Trigonal BaBi2In2O7 from first principles

BaBi2In2O7 was derived from BaBi2Al2O7 (R32) by replacing Al by In.

VASP relaxed the cell in HSE06, with PBE PAW potentials (O, In_d, Ba_sv_GW, Bi_d), a 520 eV cutoff, Gaussian smearing of 0.02 eV, 25% exact exchange screened at 0.2 1/Å, and energies, forces and stresses corrected to twice the k-points along each axis by r2SCAN's change. A copy was also relaxed with r2SCAN (VASP) and the machine-learned potential MACE-MPA-0.

Computing times, on virtual CPUs of a shared Intel Xeon server
Method | k-points | One run
HSE06 (VASP) | 3×3×3 | 15 min on 16 CPUs
r2SCAN (VASP) | 6×6×6 | 4 min on 6 CPUs
LAK (VASP) | 6×6×6 | 7.2 min on 4 CPUs
SCAN+rVV10 (VASP) | 6×6×6 | 11 min on 2 CPUs
ωB97X (VASP) | 3×3×3 | 11 min on 16 CPUs
HSE06+BSE (VASP) | 5×5×5 | 48 min on 16 CPUs
MACE-MPA-0 | n/a | under 1 s on 1 CPU
One run is the wall time to compute the 12-atom cell from scratch, at fixed geometry with those k-points, plus any analysis of its bands, orbitals and charges, which differs between methods. Semilocal runs correct the energies, forces and stresses of HSE06 (VASP) for a coarse k-mesh, and a single run's time leaves them out. The time of a method with +BSE in its name includes its semilocal bands and screening, but not the run whose gap it borrows.

A machine-learned potential finds that this structure, once disturbed, distorts and gains at least 54 meV per atom. Spin-orbit coupling is left out of the properties listed below, though the crystal holds Bi. The HSE06 k-mesh is coarse, which can put its gap about 0.05 eV off.

data_BaBi2In2O7
_symmetry_space_group_name_H-M 'R32'
_symmetry_Int_Tables_number 155
_cell_length_a 5.857
_cell_length_b 5.857
_cell_length_c 25.796
_cell_angle_alpha 90
_cell_angle_beta 90
_cell_angle_gamma 120
loop_
_atom_site_label
_atom_site_fract_x
_atom_site_fract_y
_atom_site_fract_z
O1 0 0 0.5
O2 0.3809 0.0226 0.0649
In1 0 0 0.4222
Ba1 0 0 0
Bi1 0 0 0.226

Property | Method and value
Band gap (eV) | HSE06 gives 4.26, r2SCAN gives 3.30
Formation energy (eV/atom) | HSE06 gives −1.564, r2SCAN gives −1.696, MACE-MPA-0 gives −1.660
Volume per atom (Å³) | HSE06 gives 21.29, r2SCAN gives 21.03, MACE-MPA-0 gives 22.11
Harmonic-mean electron mass (m_e) | r2SCAN gives 1.186

In HSE06 the gap is indirect; the conduction edge is mainly O p and Bi p. ωB97X typically makes a semiconductor's gap 4.2 eV too wide. The hybrid ωB97X in the program VASP disagrees on the band gap, giving 8.80 eV. Excitons were added by the Bethe-Salpeter equation (HSE06+BSE, in VASP), on PBEsol bands moved rigidly to the gap of HSE06. In tests, such excitons' binding energies lay up to 35% above those of published calculations. The ions are held still. In a polar crystal their screening weakens the real binding, at times severalfold if it is well under 1 eV. The equation's k-mesh and limited bands can put its refractive index 5% off, or 10% near the absorption edge. HSE06's gap is often 1 to 3 eV too narrow in a wide-gap crystal, and about 1 eV in a thin film, which puts the excitons too low by as much, and an index up to 15% too high. In HSE06+BSE, the lowest direct exciton's binding energy is 1.07 eV, the lowest bright exciton's energy is 3.28 eV and the mean refractive index at 589 nm is 2.10. The binding energy counts from the smallest direct gap, and that exciton is bright.

At 0 K, MACE-MPA-0 finds it unstable, with imaginary vibration at the zone centre (down to 112i cm⁻¹).